Relaxed structures: KSnH

In KSnH, every K atom was replaced by Na, Rb or Cs. Each began in the structure of KSnH, and the atoms and the lattice relaxed within its symmetry.

KSnH (Ama2), relaxed in PBEsol (our DFT code):
{"group": "Ama2", "cell": {"a": 4.656, "b": 12.997, "c": 5.296}, "sites": [["H", "4b", 0.25, 0.4202, 0.6751], ["K", "4b", 0.25, 0.1418, 0.0043], ["Sn", "4b", 0.25, 0.428, 0.017]]}

KSnH (Ama2), relaxed in AM05 (VASP):
{"group": "Ama2", "cell": {"a": 4.664, "b": 13.139, "c": 5.45}, "sites": [["H", "4b", 0.25, 0.4146, 0.6835], ["K", "4b", 0.25, 0.1418, 0.9988], ["Sn", "4b", 0.25, 0.4289, 0.0142]]}

KSnH (Ama2), relaxed in BEEF-vdW (VASP):
{"group": "Ama2", "cell": {"a": 4.777, "b": 13.267, "c": 5.587}, "sites": [["H", "4b", 0.25, 0.417, 0.6843], ["K", "4b", 0.25, 0.1405, 0.9997], ["Sn", "4b", 0.25, 0.4267, 0.0124]]}

KSnH (Ama2), relaxed in r2SCAN (our DFT code):
{"group": "Ama2", "cell": {"a": 4.682, "b": 13.088, "c": 5.436}, "sites": [["H", "4b", 0.25, 0.4186, 0.6824], ["K", "4b", 0.25, 0.1404, 0.0007], ["Sn", "4b", 0.25, 0.4281, 0.0133]]}

KSnH (Ama2), relaxed in HSE06 (our DFT code):
{"group": "Ama2", "cell": {"a": 4.652, "b": 13.155, "c": 5.536}, "sites": [["H", "4b", 0.25, 0.4093, 0.6895], ["K", "4b", 0.25, 0.1428, 0.9954], ["Sn", "4b", 0.25, 0.4293, 0.0116]]}

KSnH (Ama2), relaxed in BLYP (SIESTA):
{"group": "Ama2", "cell": {"a": 4.777, "b": 13.422, "c": 5.721}, "sites": [["H", "4b", 0.25, 0.4024, 0.691], ["K", "4b", 0.25, 0.1435, 0.9942], ["Sn", "4b", 0.25, 0.4274, 0.0112]]}

NaSnH (Ama2), relaxed in r2SCAN (our DFT code):
{"group": "Ama2", "cell": {"a": 4.522, "b": 11.679, "c": 4.94}, "sites": [["H", "4b", 0.25, 0.4126, 0.6573], ["Na", "4b", 0.25, 0.1387, 0.0143], ["Sn", "4b", 0.25, 0.4172, 0.0249]]}

NaSnH (Ama2), relaxed in HSE06 (our DFT code):
{"group": "Ama2", "cell": {"a": 4.504, "b": 11.794, "c": 4.964}, "sites": [["H", "4b", 0.25, 0.4093, 0.6591], ["Na", "4b", 0.25, 0.1424, 0.0131], ["Sn", "4b", 0.25, 0.4187, 0.0241]]}

RbSnH (Ama2), relaxed in r2SCAN (our DFT code):
{"group": "Ama2", "cell": {"a": 4.76, "b": 13.632, "c": 5.694}, "sites": [["H", "4b", 0.25, 0.4229, 0.6928], ["Rb", "4b", 0.25, 0.1412, 0.9956], ["Sn", "4b", 0.25, 0.4318, 0.0081]]}

RbSnH (Ama2), relaxed in HSE06 (our DFT code):
{"group": "Ama2", "cell": {"a": 4.728, "b": 13.638, "c": 5.804}, "sites": [["H", "4b", 0.25, 0.4123, 0.7001], ["Rb", "4b", 0.25, 0.1429, 0.9896], ["Sn", "4b", 0.25, 0.4326, 0.0066]]}

CsSnH (Ama2), relaxed in AM05 (VASP):
{"group": "Ama2", "cell": {"a": 4.827, "b": 14.268, "c": 5.933}, "sites": [["Cs", "4b", 0.25, 0.1417, 0.9915], ["H", "4b", 0.25, 0.4289, 0.7004], ["Sn", "4b", 0.25, 0.4358, 0.0045]]}

CsSnH (Ama2), relaxed in BEEF-vdW (VASP):
{"group": "Ama2", "cell": {"a": 4.954, "b": 14.502, "c": 6.146}, "sites": [["Cs", "4b", 0.25, 0.1421, 0.9898], ["H", "4b", 0.25, 0.4256, 0.7046], ["Sn", "4b", 0.25, 0.4345, 0.002]]}

CsSnH (Ama2), relaxed in r2SCAN (our DFT code):
{"group": "Ama2", "cell": {"a": 4.842, "b": 14.34, "c": 5.953}, "sites": [["Cs", "4b", 0.25, 0.1422, 0.9926], ["H", "4b", 0.25, 0.4315, 0.7011], ["Sn", "4b", 0.25, 0.4358, 0.0028]]}

CsSnH (Ama2), relaxed in HSE06 (our DFT code):
{"group": "Ama2", "cell": {"a": 4.823, "b": 14.313, "c": 6.022}, "sites": [["Cs", "4b", 0.25, 0.1425, 0.9889], ["H", "4b", 0.25, 0.4253, 0.705], ["Sn", "4b", 0.25, 0.4362, 0.0025]]}

CsSnH (Ama2), relaxed in BLYP (SIESTA):
{"group": "Ama2", "cell": {"a": 4.997, "b": 14.561, "c": 6.294}, "sites": [["Cs", "4b", 0.25, 0.1434, 0.984], ["H", "4b", 0.25, 0.4115, 0.7108], ["Sn", "4b", 0.25, 0.4346, 0.0016]]}

RbSnH (Ama2), held on the lattice of KSnH, relaxed in PBEsol (our DFT code):
{"group": "Ama2", "cell": {"a": 4.667, "b": 12.981, "c": 5.286}, "sites": [["H", "4b", 0.25, 0.4272, 0.6753], ["Rb", "4b", 0.25, 0.1453, 0.0047], ["Sn", "4b", 0.25, 0.4296, 0.0164]]}

RbSnH (Ama2), held on the lattice of KSnH, relaxed in r2SCAN (our DFT code):
{"group": "Ama2", "cell": {"a": 4.691, "b": 13.078, "c": 5.426}, "sites": [["H", "4b", 0.25, 0.4252, 0.6829], ["Rb", "4b", 0.25, 0.1439, 0.0007], ["Sn", "4b", 0.25, 0.4298, 0.0128]]}

RbSnH (Ama2), held on the lattice of KSnH, relaxed in HSE06 (our DFT code):
{"group": "Ama2", "cell": {"a": 4.663, "b": 13.143, "c": 5.522}, "sites": [["H", "4b", 0.25, 0.4202, 0.6882], ["Rb", "4b", 0.25, 0.1445, 0.9967], ["Sn", "4b", 0.25, 0.4304, 0.0116]]}
